MgGaB4 (Immm)

This crystal was derived from AlB2 (P6/mmm) by replacing 50% of the Al by Ga in an ordered pattern, then replacing Al by Mg.

Method
Structure relaxed by r2SCAN in the program VASP. Also run on that structure: RPA@r2SCAN (VASP). Relaxed separately: PBEsol (GPAW) and the machine-learned potential MACE-MPA-0.

Computing times, on virtual CPUs of a shared Intel Xeon server
Method | k-points | One run
r2SCAN (VASP) | 15×15×15 | not given
PBEsol (GPAW) | 15×15×15 | 4.2 min on 2 CPUs
MS2 (GPAW) | 15×15×15 | 4.1 min on 6 CPUs
RPA@r2SCAN (VASP) | n/a | not given
MACE-MPA-0 | n/a | under 1 s on 1 CPU
One run is the wall time to compute the 6-atom cell from scratch, at fixed geometry with those k-points, plus any analysis of its bands, orbitals and charges, which differs between methods. The RPA's time for a cell covers about twenty starts of its program, on the primitive cell and several k-meshes, which count as one run.

The RPA's numerical error is about 5 meV per atom in a crystal with a clear gap and 15 in one without, or at times three times that, so it doesn't resolve smaller differences. Optical values are for the mean permittivity over polarisations, from direct transitions, broadened by 0.1 eV or more, and lack excitons, local fields and phonons. They have a k-mesh of their own (24×24×24), which can leave them a few per cent off. Free electrons have Gaussian fillings of 0.2 eV here, and an assumed damping of 0.1 eV. In tests on known metals, the reflectance of orange or red light was typically 5 points off, but up to 30 in coloured ones such as copper and gold. In tests on known crystals, the index and extinction at 193 nm were typically 0.1 off, and at times 0.6.

Structure
The crystal is orthorhombic (Immm). Its primitive cell in extended XYZ format, in Å:
6
Lattice="-3.0487 -0.0142 3.4603 3.0487 0.0142 3.4603 -1.512 2.6474 -3.4603" pbc="T T T"
B 0 1.774 1.765
B -3.049 1.76 1.695
B 1.537 0.887 1.765
B -1.512 0.873 1.695
Ga 0 0 0
Mg 0 0 3.46

Properties
Formation energy (eV/atom): r2SCAN gives 0.072, PBEsol gives 0.067, RPA@r2SCAN gives 0.053, MACE-MPA-0 gives 0.086
Volume per atom (Å³): r2SCAN gives 9.33, PBEsol gives 9.32, MACE-MPA-0 gives 9.47
Reflectance at 589 nm (%): r2SCAN gives 62.0, PBEsol gives 66.5
Refractive index at 589 nm: r2SCAN gives 2.89, PBEsol gives 2.24
Extinction coefficient at 193 nm: r2SCAN gives 1.84, PBEsol gives 2.41
Bulk modulus (GPa): MACE-MPA-0 gives 172

It has no band gap in r2SCAN, and the states at the Fermi level are mainly B p.

Stability
At 0 K, MACE-MPA-0 finds no imaginary vibration in a supercell of 48 atoms. In r2SCAN it is unstable against its elements.